Relaxed structures: Bi4SeTe5

A uniaxial stress strained a sheet of Bi4SeTe5 in its plane, at right angles to a shortest lattice vector. Positive strain is tensile. The atoms and the rest of the lattice relaxed, so that the only stress is the imposed one.

A sheet of Bi4SeTe5, +1.2% uniaxial strain in its plane, at right angles to a shortest lattice vector, relaxed in PBEsol (VASP):
10
Lattice="7.542 0 0 0 4.2896 0 0 0 20.5139" pbc="T T F"
Te 1.216 2.145 6.524
Te 5.025 0 6.661
Bi 2.452 0 8.28
Bi 6.337 2.145 8.374
Se 0 0 10.257
Te 3.771 2.145 10.257
Bi 1.205 2.145 12.14
Bi 5.09 0 12.234
Te 2.517 0 13.853
Te 6.326 2.145 13.99

A sheet of Bi4SeTe5, +2.4% uniaxial strain in its plane, at right angles to a shortest lattice vector, relaxed in PBEsol (VASP):
10
Lattice="7.6314 0 0 0 4.2787 0 0 0 20.5139" pbc="T T F"
Te 1.205 2.139 6.545
Te 5.061 0 6.678
Bi 2.47 0 8.29
Bi 6.398 2.139 8.383
Se 0 0 10.257
Te 3.816 2.139 10.257
Bi 1.234 2.139 12.131
Bi 5.161 0 12.224
Te 2.571 0 13.836
Te 6.426 2.139 13.969

A sheet of Bi4SeTe5, +3.6% uniaxial strain in its plane, at right angles to a shortest lattice vector, relaxed in PBEsol (VASP):
10
Lattice="7.7209 0 0 0 4.2689 0 0 0 20.5139" pbc="T T F"
Te 1.195 2.134 6.567
Te 5.097 0 6.696
Bi 2.487 0 8.3
Bi 6.458 2.134 8.392
Se 0 0 10.257
Te 3.86 2.134 10.257
Bi 1.263 2.134 12.122
Bi 5.234 0 12.214
Te 2.624 0 13.818
Te 6.526 2.134 13.947

A sheet of Bi4SeTe5, +3.6% uniaxial strain in its plane, at right angles to a shortest lattice vector, other dimensions held, relaxed in PBEsol (VASP):
10
Lattice="7.7209 0 0 0 4.3029 0 0 0 20.5139" pbc="T T F"
Te 1.209 2.151 6.583
Te 5.11 0 6.711
Bi 2.495 0 8.309
Bi 6.465 2.151 8.399
Se 0 0 10.257
Te 3.86 2.151 10.257
Bi 1.256 2.151 12.115
Bi 5.226 0 12.205
Te 2.611 0 13.803
Te 6.512 2.151 13.931
